Relaxed structures: SiGe

Biaxial strain was applied to SiGe in the (11-20) plane. Positive strain is tensile. Indices refer to the conventional cell of the ordered crystal (R-3m). On the cubic axes of the simpler crystal in which Si and Ge aren't told apart, (11-20) is of the type {110}. The atoms and the rest of the lattice relaxed, so that the only stress is the imposed one.

SiGe (R-3m), relaxed in WC (SIESTA):
{"group": "R-3m", "cell": {"a": 3.947, "c": 38.686}, "sites": [["Ge", "6c", 0, 0, 0.0319], ["Ge", "6c", 0, 0, 0.279], ["Si", "6c", 0, 0, 0.2166], ["Si", "6c", 0, 0, 0.4694]]}

SiGe (R-3m), +1% biaxial strain in the (11-20) plane, relaxed in r2SCAN (our DFT code):
{"group": "C2/m", "cell": {"a": 6.87, "b": 3.911, "c": 13.154, "beta": 100.02}, "sites": [["Ge", "4i", 0.0311, 0, 0.0952], ["Ge", "4i", 0.2213, 0.5, 0.162], ["Si", "4i", 0.0302, 0.5, 0.5919], ["Si", "4i", 0.2175, 0, 0.651]]}

SiGe (R-3m), +1% biaxial strain in the (11-20) plane, relaxed in PBEsol (our DFT code):
{"group": "C2/m", "cell": {"a": 6.863, "b": 3.905, "c": 13.139, "beta": 100.03}, "sites": [["Ge", "4i", 0.031, 0, 0.0953], ["Ge", "4i", 0.2214, 0.5, 0.1624], ["Si", "4i", 0.0301, 0.5, 0.5918], ["Si", "4i", 0.2175, 0, 0.6506]]}

SiGe (R-3m), +1% biaxial strain in the (11-20) plane, relaxed in WC (SIESTA):
{"group": "C2/m", "cell": {"a": 6.904, "b": 3.93, "c": 13.226, "beta": 100.02}, "sites": [["Ge", "4i", 0.0314, 0, 0.0954], ["Ge", "4i", 0.2219, 0.5, 0.1631], ["Si", "4i", 0.0301, 0.5, 0.5916], ["Si", "4i", 0.2173, 0, 0.6501]]}

SiGe (R-3m), +2% biaxial strain in the (11-20) plane, relaxed in r2SCAN (our DFT code):
{"group": "C2/m", "cell": {"a": 6.938, "b": 3.896, "c": 13.285, "beta": 100.02}, "sites": [["Ge", "4i", 0.0305, 0, 0.0951], ["Ge", "4i", 0.2218, 0.5, 0.1622], ["Si", "4i", 0.0297, 0.5, 0.5916], ["Si", "4i", 0.218, 0, 0.6512]]}

SiGe (R-3m), +2% biaxial strain in the (11-20) plane, relaxed in PBEsol (our DFT code):
{"group": "C2/m", "cell": {"a": 6.931, "b": 3.889, "c": 13.269, "beta": 100.03}, "sites": [["Ge", "4i", 0.0304, 0, 0.0951], ["Ge", "4i", 0.2221, 0.5, 0.1626], ["Si", "4i", 0.0296, 0.5, 0.5915], ["Si", "4i", 0.218, 0, 0.6508]]}

SiGe (R-3m), +2% biaxial strain in the (11-20) plane, relaxed in WC (SIESTA):
{"group": "C2/m", "cell": {"a": 6.972, "b": 3.915, "c": 13.357, "beta": 100.02}, "sites": [["Ge", "4i", 0.03, 0, 0.0953], ["Ge", "4i", 0.2219, 0.5, 0.1633], ["Si", "4i", 0.0296, 0.5, 0.5914], ["Si", "4i", 0.2179, 0, 0.6502]]}

SiGe (R-3m), +3% biaxial strain in the (11-20) plane, relaxed in r2SCAN (our DFT code):
{"group": "C2/m", "cell": {"a": 7.006, "b": 3.883, "c": 13.415, "beta": 100.02}, "sites": [["Ge", "4i", 0.0301, 0, 0.095], ["Ge", "4i", 0.2223, 0.5, 0.1624], ["Si", "4i", 0.0293, 0.5, 0.5914], ["Si", "4i", 0.2183, 0, 0.6513]]}

SiGe (R-3m), +3% biaxial strain in the (11-20) plane, relaxed in PBEsol (our DFT code):
{"group": "C2/m", "cell": {"a": 6.998, "b": 3.874, "c": 13.399, "beta": 100.03}, "sites": [["Ge", "4i", 0.0298, 0, 0.095], ["Ge", "4i", 0.2227, 0.5, 0.1629], ["Si", "4i", 0.0292, 0.5, 0.5913], ["Si", "4i", 0.2184, 0, 0.6509]]}

SiGe (R-3m), +3% biaxial strain in the (11-20) plane, relaxed in WC (SIESTA):
{"group": "C2/m", "cell": {"a": 7.041, "b": 3.9, "c": 13.488, "beta": 100.02}, "sites": [["Ge", "4i", 0.03, 0, 0.0953], ["Ge", "4i", 0.2232, 0.5, 0.1636], ["Si", "4i", 0.0291, 0.5, 0.5911], ["Si", "4i", 0.2182, 0, 0.6503]]}

SiGe (R-3m), +3% biaxial strain in the (11-20) plane, other dimensions held, relaxed in r2SCAN (our DFT code):
{"group": "C2/m", "cell": {"a": 7.006, "b": 3.927, "c": 13.415, "beta": 100.02}, "sites": [["Ge", "4i", 0.0306, 0, 0.0952], ["Ge", "4i", 0.2218, 0.5, 0.1623], ["Si", "4i", 0.0297, 0.5, 0.5915], ["Si", "4i", 0.2179, 0, 0.6511]]}

SiGe (R-3m), +3% biaxial strain in the (11-20) plane, other dimensions held, relaxed in PBEsol (our DFT code):
{"group": "C2/m", "cell": {"a": 6.998, "b": 3.923, "c": 13.399, "beta": 100.03}, "sites": [["Ge", "4i", 0.0305, 0, 0.0953], ["Ge", "4i", 0.222, 0.5, 0.1627], ["Si", "4i", 0.0296, 0.5, 0.5914], ["Si", "4i", 0.2179, 0, 0.6507]]}

SiGe (R-3m), +3% biaxial strain in the (11-20) plane, other dimensions held, relaxed in WC (SIESTA):
{"group": "C2/m", "cell": {"a": 7.041, "b": 3.947, "c": 13.488, "beta": 100.02}, "sites": [["Ge", "4i", 0.0304, 0, 0.0955], ["Ge", "4i", 0.2222, 0.5, 0.1634], ["Si", "4i", 0.0296, 0.5, 0.5913], ["Si", "4i", 0.2177, 0, 0.6502]]}
